Relaxed structures: Hf4GeC2Bi

Films of Hf4GeC2Bi with (11-20) faces were cut to different thicknesses. Each has the bulk's composition, and bare surfaces. Indices refer to the conventional cell of the ordered crystal (P-6m2). The in-plane lattice was held at the bulk's, and all atoms relaxed.

The (11-20) surface of Hf4GeC2Bi (P-6m2), 5.0 Å film, relaxed in r2SCAN:
24
Lattice="13.8677 0 0 0 5.8247 0 0 0 16.3273" pbc="T T F"
Bi 6.934 1.347 5.978
Hf 4.448 3.021 6.464
Hf 9.42 3.021 6.464
Hf 2.308 0.886 6.569
Hf 11.56 0.886 6.569
C 3.431 4.876 6.66
C 10.437 4.876 6.66
Ge 0 2.433 6.821
Ge 0 0.032 8.164
C 3.465 1.949 8.164
C 10.403 1.949 8.164
Bi 6.934 3.747 8.164
Hf 2.075 3.944 8.164
Hf 11.793 3.944 8.164
Hf 4.743 5.819 8.164
Hf 9.125 5.819 8.164
Ge 0 2.433 9.506
C 3.431 4.876 9.667
C 10.437 4.876 9.667
Hf 2.308 0.886 9.759
Hf 11.56 0.886 9.759
Hf 4.448 3.021 9.863
Hf 9.42 3.021 9.863
Bi 6.934 1.347 10.349

The (11-20) surface of Hf4GeC2Bi (P-6m2), 5.0 Å film, relaxed in PBEsol:
24
Lattice="13.8686 0 0 0 5.763 0 0 0 16.3273" pbc="T T F"
Bi 6.934 1.288 6.05
Hf 4.462 2.986 6.493
Hf 9.407 2.986 6.493
Hf 2.296 0.88 6.595
Hf 11.572 0.88 6.595
C 3.428 4.824 6.659
C 10.44 4.824 6.659
Ge 0 2.433 6.831
Ge 0 0.016 8.164
Hf 4.732 0.013 8.164
Hf 9.136 0.013 8.164
C 3.454 1.938 8.164
C 10.415 1.938 8.164
Bi 6.934 3.726 8.164
Hf 2.093 3.891 8.164
Hf 11.775 3.891 8.164
Ge 0 2.433 9.497
Hf 2.296 0.88 9.733
Hf 11.572 0.88 9.733
C 3.428 4.824 9.669
C 10.44 4.824 9.669
Hf 4.462 2.986 9.834
Hf 9.407 2.986 9.834
Bi 6.934 1.288 10.277

The (11-20) surface of Hf4GeC2Bi (P-6m2), 6.7 Å film, relaxed in r2SCAN:
32
Lattice="13.8677 0 0 0 5.8247 0 0 0 17.9909" pbc="T T F"
Bi 6.934 1.319 5.995
Hf 4.412 3.032 6.445
Hf 9.456 3.032 6.445
Hf 2.252 0.88 6.565
Hf 11.616 0.88 6.565
C 3.397 4.889 6.668
C 10.471 4.889 6.668
Ge 0 2.361 7.359
Ge 0 5.695 7.834
Bi 6.934 3.833 7.922
Hf 4.683 0.041 8.115
Hf 9.185 0.041 8.115
C 3.468 1.982 8.124
C 10.4 1.982 8.124
Hf 2.136 3.929 8.226
Hf 11.732 3.929 8.226
Hf 2.136 1.016 9.765
Hf 11.732 1.016 9.765
Hf 4.683 2.954 9.876
Hf 9.185 2.954 9.876
C 3.468 4.894 9.867
C 10.4 4.894 9.867
Bi 6.934 0.921 10.069
Ge 0 2.783 10.157
Ge 0 5.274 10.632
C 3.397 1.976 11.323
C 10.471 1.976 11.323
Hf 2.252 3.793 11.426
Hf 11.616 3.793 11.426
Hf 4.412 0.12 11.546
Hf 9.456 0.12 11.546
Bi 6.934 4.232 11.996

The (11-20) surface of Hf4GeC2Bi (P-6m2), 6.7 Å film, relaxed in PBEsol:
32
Lattice="13.8686 0 0 0 5.763 0 0 0 17.9909" pbc="T T F"
Bi 6.934 1.253 6.082
Hf 4.442 3.001 6.502
Hf 9.426 3.001 6.502
Hf 2.249 0.876 6.592
Hf 11.619 0.876 6.592
C 3.384 4.831 6.665
C 10.484 4.831 6.665
Ge 0 2.361 7.349
Ge 0 5.627 7.855
Bi 6.934 3.819 7.955
Hf 4.666 0.045 8.131
Hf 9.203 0.045 8.131
C 3.447 1.963 8.137
C 10.422 1.963 8.137
Hf 2.142 3.885 8.234
Hf 11.727 3.885 8.234
Hf 2.142 1.004 9.756
Hf 11.727 1.004 9.756
Hf 4.666 2.926 9.86
Hf 9.203 2.926 9.86
C 3.447 4.845 9.854
C 10.422 4.845 9.854
Bi 6.934 0.938 10.035
Ge 0 2.745 10.136
Ge 0 5.243 10.642
C 3.384 1.95 11.325
C 10.484 1.95 11.325
Hf 2.249 3.758 11.399
Hf 11.619 3.758 11.399
Hf 4.442 0.119 11.489
Hf 9.426 0.119 11.489
Bi 6.934 4.135 11.909

The (11-20) surface of Hf4GeC2Bi (P-6m2), 8.3 Å film, relaxed in r2SCAN:
40
Lattice="13.8677 0 0 0 5.8247 0 0 0 19.6545" pbc="T T F"
Bi 6.934 1.435 5.842
Hf 4.383 3.006 6.438
Hf 9.485 3.006 6.438
Hf 2.194 0.876 6.584
Hf 11.674 0.876 6.584
C 3.355 4.856 6.652
C 10.513 4.856 6.652
Ge 0 2.478 6.853
Bi 6.934 3.879 7.849
Ge 0 0.009 8.047
Hf 4.636 0.005 8.105
Hf 9.232 0.005 8.105
C 3.406 1.945 8.134
C 10.462 1.945 8.134
Hf 2.068 3.902 8.168
Hf 11.8 3.902 8.168
Hf 2.163 0.948 9.827
Bi 6.934 0.929 9.827
Hf 11.704 0.948 9.827
Ge 0 2.793 9.827
Hf 4.585 2.925 9.827
Hf 9.283 2.925 9.827
C 3.398 4.855 9.827
C 10.47 4.855 9.827
Hf 4.636 0.005 11.55
Hf 9.232 0.005 11.55
C 3.406 1.945 11.52
C 10.462 1.945 11.52
Hf 2.068 3.902 11.487
Hf 11.8 3.902 11.487
Ge 0 0.009 11.608
Bi 6.934 3.879 11.805
Ge 0 2.478 12.802
C 3.355 4.856 13.002
C 10.513 4.856 13.002
Hf 2.194 0.876 13.07
Hf 11.674 0.876 13.07
Hf 4.383 3.006 13.216
Hf 9.485 3.006 13.216
Bi 6.934 1.435 13.813

The (11-20) surface of Hf4GeC2Bi (P-6m2), 8.3 Å film, relaxed in PBEsol:
40
Lattice="13.8686 0 0 0 5.763 0 0 0 19.6545" pbc="T T F"
Bi 6.934 1.332 5.949
Hf 4.406 2.965 6.493
Hf 9.463 2.965 6.493
Hf 2.189 0.869 6.622
Hf 11.68 0.869 6.622
C 3.355 4.803 6.666
C 10.513 4.803 6.666
Ge 0 2.481 6.875
Bi 6.934 3.847 7.882
Ge 0 0.006 8.092
Hf 4.631 0.015 8.121
Hf 9.238 0.015 8.121
C 3.392 1.928 8.152
C 10.477 1.928 8.152
Hf 2.084 3.858 8.184
Hf 11.785 3.858 8.184
Hf 2.164 0.944 9.827
Bi 6.934 0.938 9.827
Hf 11.705 0.944 9.827
Ge 0 2.786 9.827
Hf 4.582 2.903 9.827
Hf 9.287 2.903 9.827
C 3.396 4.812 9.827
C 10.472 4.812 9.827
Hf 4.631 0.015 11.533
Hf 9.238 0.015 11.533
C 3.392 1.928 11.502
C 10.477 1.928 11.502
Hf 2.084 3.858 11.47
Hf 11.785 3.858 11.47
Ge 0 0.006 11.563
Bi 6.934 3.847 11.772
Ge 0 2.481 12.78
Hf 2.189 0.869 13.032
Hf 11.68 0.869 13.032
C 3.355 4.803 12.988
C 10.513 4.803 12.988
Hf 4.406 2.965 13.161
Hf 9.463 2.965 13.161
Bi 6.934 1.332 13.705
